Tetragonal Ir5InGa4 from first principles

The starting structure is a calculated one from the Alexandria database (agm003644553).

How was it computed?
r2SCAN: meta-GGA DFT (our DFT code), gave the structure
PBEsol: plane-wave DFT (our DFT code), relaxed for itself
SevenNet-0: machine-learned potential, relaxed for itself

Computing times, on virtual CPUs of a shared AMD EPYC server
Method | k-points | One run
r2SCAN (our DFT code) | 11×11×2 | 53 s on 1 CPU
r2SCAN (VASP) | 11×11×2 | not given
PBEsol (our DFT code) | 11×11×2 | 36 s on 1 CPU
r2SCAN+SOC (our DFT code) | 11×11×2 | 68 s on 2 CPUs
HSE06 (our DFT code) | 10×10×2 | 47 s on 6 CPUs
SevenNet-0 | n/a | under 1 s on 1 CPU
One run is the wall time to compute the 10-atom cell from scratch, at fixed geometry with those k-points, plus any analysis of its bands, orbitals and charges, which differs between methods.

The density of states is a broadened average over interpolated bands, and can be 20% or more from the value at the Fermi level itself.

Where are the atoms?
The crystal is tetragonal, P4/mmm (No. 123), with a = 2.993 Å, c = 16.126 Å. Its sites are Ga 2h (1/2, 1/2, 0.0958), 2h (1/2, 1/2, 0.2891); In 1d (1/2, 1/2, 1/2); Ir 1a (0, 0, 0), 2g (0, 0, 0.1888), 2g (0, 0, 0.3789).

What does the calculation predict?
Property | r2SCAN | PBEsol | SevenNet-0
Formation energy (eV/atom) | −0.392 | −0.345 | −0.339
Volume per atom (Å³) | 14.45 | 14.33 | 15.03
Bulk modulus (GPa) | n/a | 230 | 196
Density of states at E_F (states/eV per atom) | 0.25 | 0.28 | n/a
Shear modulus (GPa) | n/a | 78 | 21
Debye temperature from elasticity (K) | n/a | 308 | 163
Highest phonon at Γ (cm⁻¹) | n/a | 260 | 221

It has no band gap in r2SCAN, and the states at the Fermi level are mainly Ir d. It has none in HSE06 either.

What is known of its stability?
At 0 K, PBEsol finds no imaginary vibration at the zone centre.